Relaxed structures: C7H5BrO2

In C7H5BrO2, every O atom was replaced by S, Se or Te. Each began in the structure of C7H5BrO2, and the atoms and the lattice relaxed within its symmetry.

C7H5BrO2 (P21), relaxed in r2SCAN+D3(BJ):
{"group": "P2_1", "cell": {"a": 3.85, "b": 5.989, "c": 14.083, "beta": 90.31}, "sites": [["Br", "2a", 0.0981, 0.4542, 0.9239], ["C", "2a", 0.1307, 0.5521, 0.7293], ["C", "2a", 0.1836, 0.6409, 0.6408], ["C", "2a", 0.2255, 0.6375, 0.8182], ["C", "2a", 0.3571, 0.8389, 0.6106], ["C", "2a", 0.3886, 0.8355, 0.8391], ["C", "2a", 0.4922, 0.4962, 0.2245], ["C", "2a", 0.497, 0.5021, 0.3227], ["H", "2a", 0.0059, 0.8944, 0.2708], ["H", "2a", 0.083, 0.5428, 0.582], ["H", "2a", 0.3697, 0.6403, 0.1918], ["H", "2a", 0.3834, 0.6898, 0.4316], ["H", "2a", 0.4328, 0.8735, 0.9134], ["O", "2a", 0.3483, 0.6782, 0.3615], ["O", "2a", 0.3912, 0.8831, 0.5242]]}

C7H5BrS2 (P21), relaxed in rVV10:
{"group": "P2_1", "cell": {"a": 3.93, "b": 7.593, "c": 13.288, "beta": 91.83}, "sites": [["Br", "2a", 0.0898, 0.0686, 0.0794], ["C", "2a", 0.1271, 0.903, 0.2712], ["C", "2a", 0.1755, 0.7879, 0.3514], ["C", "2a", 0.215, 0.8792, 0.1706], ["C", "2a", 0.3252, 0.6173, 0.3604], ["C", "2a", 0.3714, 0.7353, 0.1277], ["C", "2a", 0.4539, 0.5186, 0.2741], ["C", "2a", 0.4709, 0.5771, 0.1745], ["H", "2a", 0.0068, 0.0277, 0.2896], ["H", "2a", 0.0835, 0.8384, 0.4225], ["H", "2a", 0.4157, 0.9832, 0.877], ["H", "2a", 0.4239, 0.7434, 0.0478], ["H", "2a", 0.459, 0.8261, 0.5994], ["S", "2a", 0.3486, 0.5271, 0.4775], ["S", "2a", 0.3928, 0.8076, 0.703]]}

C7H5BrSe2 (P21), relaxed in rVV10:
{"group": "P2_1", "cell": {"a": 3.972, "b": 7.908, "c": 13.42, "beta": 90.76}, "sites": [["Br", "2a", 0.0702, 0.0515, 0.0755], ["C", "2a", 0.1247, 0.8957, 0.2658], ["C", "2a", 0.1806, 0.785, 0.345], ["C", "2a", 0.2057, 0.8727, 0.1654], ["C", "2a", 0.3289, 0.6223, 0.3511], ["C", "2a", 0.364, 0.7351, 0.1216], ["C", "2a", 0.4532, 0.5272, 0.2659], ["C", "2a", 0.4671, 0.584, 0.1669], ["H", "2a", 0.0046, 0.0151, 0.2853], ["H", "2a", 0.0935, 0.834, 0.4162], ["H", "2a", 0.4133, 0.7436, 0.042], ["H", "2a", 0.4214, 0.9947, 0.8852], ["H", "2a", 0.4649, 0.8444, 0.5965], ["Se", "2a", 0.3571, 0.529, 0.4792], ["Se", "2a", 0.3811, 0.8063, 0.7122]]}

C7H5BrTe2 (P21), relaxed in rVV10:
{"group": "P2_1", "cell": {"a": 4.133, "b": 6.395, "c": 16.757, "beta": 93.51}, "sites": [["Br", "2a", 0.2246, 0.5644, 0.9691], ["C", "2a", 0.0317, 0.4764, 0.2874], ["C", "2a", 0.0666, 0.6957, 0.8706], ["C", "2a", 0.1251, 0.0203, 0.7884], ["C", "2a", 0.1484, 0.0759, 0.1779], ["C", "2a", 0.1787, 0.8985, 0.8571], ["C", "2a", 0.2065, 0.2874, 0.3081], ["C", "2a", 0.2712, 0.1208, 0.2556], ["H", "2a", 0.2183, 0.4933, 0.44], ["H", "2a", 0.2264, 0.9276, 0.1531], ["H", "2a", 0.238, 0.1747, 0.7936], ["H", "2a", 0.3265, 0.9712, 0.9055], ["H", "2a", 0.4403, 0.0024, 0.2801], ["Te", "2a", 0.0159, 0.2222, 0.6286], ["Te", "2a", 0.3807, 0.2286, 0.4272]]}
